Crystal record: BiSe2S3F (P1)

BiSe2S3F was derived from AsS5F (P1) by replacing 40% of the S by Se in an ordered pattern, then replacing As by Bi.

Our DFT code relaxed the cell in rVV10, with our DFT code's soft PAW datasets, plane waves to 420 eV, Gaussian smearing of 0.02 eV. A copy was also relaxed with the hybrid HSE06+D3(BJ) (our DFT code).

Computing times, on virtual CPUs of a shared AMD EPYC server
Method | k-points | One run
rVV10 (our DFT code) | 6×6×3 | 57 s on 1 CPU
r2SCAN+D3(BJ) (VASP) | 6×6×3 | not given
HISS (our DFT code) | 3×4×2 | 60 s on 1 CPU
HSE06+D3(BJ) (our DFT code) | 4×4×2 | 83 s on 1 CPU
One run is the wall time to compute the 7-atom cell from scratch, at fixed geometry with those k-points, plus any analysis of its bands, orbitals and charges, which differs between methods. Semilocal runs correct the energies, forces and stresses of HSE06+D3(BJ) (our DFT code) for a coarse k-mesh, and a single run's time leaves them out.

Spin-orbit coupling is left out of the properties listed below, though the crystal holds Bi. The formation energy's elemental references include the S8 molecule. HSE06+D3(BJ) (our DFT code): In tests on layered crystals, this functional made a layer's own lattice about 1% too small, and put the layers about 3% too close. The HSE06+D3(BJ) k-mesh is coarse, which can put its gap about 0.1 eV off. The geometry comes from the rVV10 functional, which tends to make lattice constants too large, by up to about 3%.

data_BiSe2S3F
_symmetry_space_group_name_H-M 'P1'
_symmetry_Int_Tables_number 1
_cell_length_a 4.363
_cell_length_b 4.781
_cell_length_c 8.963
_cell_angle_alpha 101.07
_cell_angle_beta 101.24
_cell_angle_gamma 101.06
loop_
_atom_site_label
_atom_site_fract_x
_atom_site_fract_y
_atom_site_fract_z
F1 0.8086 0.4316 0.9165
S1 0.4489 0.3757 0.2165
Se1 0.4265 0.6073 0.656
S2 0.1916 0.8412 0.4821
S3 0.0353 0.1728 0.6065
Se2 0.5922 0.9314 0.1694
Bi1 0.0076 0.057 0.9724

Property | rVV10 | HSE06+D3(BJ)
Band gap (eV) | 0.00 | 0.66
Formation energy (eV/atom) | −0.478 | −0.456
Volume per atom (Å³) | 24.97 | 23.44
Bulk modulus (GPa) | 20 | n/a

It has no band gap in rVV10. BEEF-vdW in the program VASP has no result, as its relaxation didn't settle in 14 steps. Local-orbital LDA in the program SIESTA has no result, as its relaxation didn't settle in 14 steps.

At 0 K, rVV10 finds no imaginary vibration at the zone centre, though the machine-learned potential PET-MAD-S 1.6+D3(BJ) finds a vibration that is very soft or unstable.